Relaxed structures: Cu2GeS3

In Cu2GeS3, every Cu atom was replaced by Li or Au. Each began in the structure of Cu2GeS3, and the atoms and the lattice relaxed within its symmetry.

Li2GeS3 (Cc), relaxed in PBEsol:
{"group": "Cc", "cell": {"a": 6.538, "b": 11.875, "c": 6.376, "beta": 104.53}, "sites": [["Ge", "4a", 0.027, 0.4167, 0.0243], ["Li", "4a", 0.0097, 0.2504, 0.5025], ["Li", "4a", 0.4918, 0.4072, 0.4942], ["S", "4a", 0.3692, 0.4192, 0.1064], ["S", "4a", 0.3835, 0.2325, 0.6236], ["S", "4a", 0.3912, 0.0731, 0.1537]]}

Li2GeS3 (Cc), relaxed in r2SCAN:
{"group": "Cc", "cell": {"a": 6.598, "b": 11.913, "c": 6.42, "beta": 104.94}, "sites": [["Ge", "4a", 0.027, 0.4169, 0.0244], ["Li", "4a", 0.0097, 0.2492, 0.5008], ["Li", "4a", 0.4921, 0.408, 0.4959], ["S", "4a", 0.3658, 0.419, 0.1081], ["S", "4a", 0.3843, 0.2316, 0.6208], ["S", "4a", 0.3936, 0.0724, 0.1548]]}

Li2GeS3 (Cc), relaxed in HSE06:
{"group": "Cc", "cell": {"a": 6.614, "b": 11.903, "c": 6.419, "beta": 105.07}, "sites": [["Ge", "4a", 0.0272, 0.4173, 0.0243], ["Li", "4a", 0.0103, 0.2481, 0.4999], ["Li", "4a", 0.4903, 0.4079, 0.4959], ["S", "4a", 0.3654, 0.4192, 0.109], ["S", "4a", 0.3845, 0.2313, 0.6204], ["S", "4a", 0.3946, 0.0722, 0.1553]]}

Au2GeS3 (Cc), relaxed in HSE06:
{"group": "Cc", "cell": {"a": 7.203, "b": 12.141, "c": 6.695, "beta": 99.38}, "sites": [["Au", "4a", 0.0541, 0.3076, 0.5456], ["Au", "4a", 0.067, 0.0887, 0.9552], ["Ge", "4a", 0.4246, 0.0859, 0.4744], ["S", "4a", 0.0615, 0.4471, 0.3095], ["S", "4a", 0.1005, 0.2744, 0.8963], ["S", "4a", 0.12, 0.0988, 0.4143]]}
